Relaxed structures: MnCoSn4

The outermost plane of Sn on both faces of a (100) film of MnCoSn4 was replaced by Al, In or Pb. The film has 18 atoms in its cell. They relaxed, at the in-plane lattice that an earlier step gave it.

A (100) film of MnCoSn4, about 10 Å thick, spin-polarized, relaxed in PBEsol:
18
Lattice="6.4311 0 0 0 5.3216 0 0 0 21.543" pbc="T T F"
Sn 5.084 1.053 6.422
Sn 1.347 4.269 6.422
Mn 3.216 2.661 7.593
Co 3.216 0 7.834
Sn 1.006 1.354 8.429
Sn 5.425 3.968 8.429
Sn 4.333 1.338 9.732
Sn 2.098 3.983 9.732
Mn 0 0 10.771
Co 0 2.661 10.771
Sn 2.098 1.338 11.811
Sn 4.333 3.983 11.811
Sn 5.425 1.354 13.114
Sn 1.006 3.968 13.114
Co 3.216 0 13.709
Mn 3.216 2.661 13.95
Sn 1.347 1.053 15.121
Sn 5.084 4.269 15.121

A (100) film of MnCoSn4, about 10 Å thick, spin-polarized, relaxed in r2SCAN (doubtful):
18
Lattice="6.4311 0 0 0 5.3216 0 0 0 21.543" pbc="T T F"
Sn 5.126 0.894 6.227
Sn 1.305 4.427 6.227
Mn 3.216 2.661 7.304
Co 3.216 0 7.712
Sn 1.005 1.344 8.355
Sn 5.426 3.978 8.355
Sn 4.285 1.338 9.651
Sn 2.146 3.983 9.651
Mn 0 0 10.771
Co 0 2.661 10.771
Sn 2.146 1.338 11.892
Sn 4.285 3.983 11.892
Sn 5.426 1.344 13.188
Sn 1.005 3.978 13.188
Co 3.216 0 13.831
Mn 3.216 2.661 14.239
Sn 1.305 0.894 15.316
Sn 5.126 4.427 15.316

A (100) film of MnCoSn4, about 10 Å thick, with Al for the outermost Sn, spin-polarized, relaxed in PBEsol:
18
Lattice="6.4311 0 0 0 5.3216 0 0 0 21.6994" pbc="T T F"
Al 5.031 1.099 6.919
Al 1.4 4.222 6.919
Mn 3.216 2.661 7.748
Co 3.216 0 7.957
Sn 1.019 1.369 8.438
Sn 5.412 3.953 8.438
Sn 4.333 1.347 9.867
Sn 2.099 3.975 9.867
Mn 0 0 10.85
Co 0 2.661 10.85
Sn 2.099 1.347 11.833
Sn 4.333 3.975 11.833
Sn 5.412 1.369 13.261
Sn 1.019 3.953 13.261
Co 3.216 0 13.743
Mn 3.216 2.661 13.951
Al 1.4 1.099 14.78
Al 5.031 4.222 14.78

A (100) film of MnCoSn4, about 10 Å thick, with Al for the outermost Sn, spin-polarized, relaxed in r2SCAN (doubtful):
18
Lattice="6.4311 0 0 0 5.3216 0 0 0 21.6994" pbc="T T F"
Al 5.207 0.626 6.558
Al 1.224 4.696 6.558
Mn 3.216 2.661 7.274
Co 3.216 0 7.719
Sn 0.986 1.418 8.495
Sn 5.445 3.903 8.495
Sn 4.264 1.322 9.735
Sn 2.167 4 9.735
Mn 0 0 10.85
Co 0 2.661 10.85
Sn 2.167 1.322 11.964
Sn 4.264 4 11.964
Sn 5.445 1.418 13.205
Sn 0.986 3.903 13.205
Co 3.216 0 13.98
Mn 3.216 2.661 14.425
Al 1.224 0.626 15.142
Al 5.207 4.696 15.142

A (100) film of MnCoSn4, about 10 Å thick, with In for the outermost Sn, spin-polarized, relaxed in PBEsol:
18
Lattice="6.4311 0 0 0 5.3216 0 0 0 21.6994" pbc="T T F"
In 5.128 0.896 6.441
In 1.303 4.426 6.441
Mn 3.216 2.661 7.628
Co 3.216 0 7.957
Sn 1.018 1.377 8.562
Sn 5.413 3.944 8.562
Sn 4.336 1.338 9.82
Sn 2.095 3.983 9.82
Mn 0 0 10.85
Co 0 2.661 10.85
Sn 2.095 1.338 11.88
Sn 4.336 3.983 11.88
Sn 5.413 1.377 13.137
Sn 1.018 3.944 13.137
Co 3.216 0 13.742
Mn 3.216 2.661 14.072
In 1.303 0.896 15.258
In 5.128 4.426 15.258

A (100) film of MnCoSn4, about 10 Å thick, with In for the outermost Sn, spin-polarized, relaxed in r2SCAN (doubtful):
18
Lattice="6.4311 0 0 0 5.3216 0 0 0 21.6994" pbc="T T F"
In 5.153 0.739 6.16
In 1.279 4.583 6.16
Mn 3.216 2.661 7.379
Co 3.216 0 7.728
Sn 0.965 1.365 8.484
Sn 5.466 3.956 8.484
Sn 4.277 1.335 9.757
Sn 2.154 3.986 9.757
Mn 0 0 10.85
Co 0 2.661 10.85
Sn 2.154 1.335 11.942
Sn 4.277 3.986 11.942
Sn 5.466 1.365 13.216
Sn 0.965 3.956 13.216
Co 3.216 0 13.971
Mn 3.216 2.661 14.321
In 1.279 0.739 15.54
In 5.153 4.583 15.54

A (100) film of MnCoSn4, about 10 Å thick, with Pb for the outermost Sn, spin-polarized, relaxed in PBEsol:
18
Lattice="6.4311 0 0 0 5.3216 0 0 0 21.6994" pbc="T T F"
Pb 5.084 1.068 6.342
Pb 1.348 4.253 6.342
Mn 3.216 2.661 7.7
Co 3.216 0 7.93
Sn 1.004 1.337 8.513
Sn 5.428 3.984 8.513
Sn 4.344 1.341 9.805
Sn 2.087 3.98 9.805
Mn 0 0 10.85
Co 0 2.661 10.85
Sn 2.087 1.341 11.895
Sn 4.344 3.98 11.895
Sn 5.428 1.337 13.187
Sn 1.004 3.984 13.187
Co 3.216 0 13.769
Mn 3.216 2.661 14
Pb 1.348 1.068 15.358
Pb 5.084 4.253 15.358

A (100) film of MnCoSn4, about 10 Å thick, with Pb for the outermost Sn, spin-polarized, relaxed in r2SCAN (doubtful):
18
Lattice="6.4311 0 0 0 5.3216 0 0 0 21.6994" pbc="T T F"
Pb 5.09 0.96 6.136
Pb 1.341 4.362 6.136
Mn 3.216 2.661 7.482
Co 3.216 0 7.811
Sn 0.985 1.318 8.411
Sn 5.446 4.004 8.411
Sn 4.303 1.349 9.74
Sn 2.128 3.973 9.74
Mn 0 0 10.85
Co 0 2.661 10.85
Sn 2.128 1.349 11.959
Sn 4.303 3.973 11.959
Sn 5.446 1.318 13.288
Sn 0.985 4.004 13.288
Co 3.216 0 13.888
Mn 3.216 2.661 14.217
Pb 1.341 0.96 15.564
Pb 5.09 4.362 15.564
